Relaxed structures: InGaN2

In InGaN2, every In atom was replaced by Al or Y. Each began in the structure of InGaN2, and the atoms and the lattice relaxed within its symmetry.

YGaN2 (Cm), relaxed in PBEsol (VASP):
{"group": "Cm", "cell": {"a": 12.198, "b": 3.49, "c": 8.069, "beta": 97.4}, "sites": [["Ga", "2a", 0.0942, 0, 0.2136], ["Ga", "2a", 0.3787, 0, 0.2644], ["Ga", "2a", 0.4579, 0, 0.906], ["N", "2a", 0.085, 0.5, 0.0857], ["N", "2a", 0.1626, 0.5, 0.6837], ["N", "2a", 0.2343, 0, 0.3744], ["N", "2a", 0.3344, 0, 0.0353], ["N", "2a", 0.4323, 0.5, 0.7725], ["N", "2a", 0.4573, 0.5, 0.3451], ["Y", "2a", 0.0671, 0, 0.6031], ["Y", "2a", 0.2395, 0.5, 0.9462], ["Y", "2a", 0.2967, 0.5, 0.5299]]}

YGaN2 (Cm), held on the lattice of InGaN2, relaxed in PBEsol (VASP):
{"group": "Cm", "cell": {"a": 12.367, "b": 3.344, "c": 8.011, "beta": 105.08}, "sites": [["Ga", "2a", 0.0939, 0, 0.2188], ["Ga", "2a", 0.3845, 0, 0.2638], ["Ga", "2a", 0.4469, 0, 0.9048], ["N", "2a", 0.0798, 0.5, 0.0925], ["N", "2a", 0.168, 0.5, 0.6812], ["N", "2a", 0.2508, 0, 0.3589], ["N", "2a", 0.3316, 0, 0.0221], ["N", "2a", 0.4426, 0.5, 0.7715], ["N", "2a", 0.4671, 0.5, 0.3354], ["Y", "2a", 0.0613, 0, 0.6096], ["Y", "2a", 0.2214, 0.5, 0.9632], ["Y", "2a", 0.2922, 0.5, 0.5383]]}
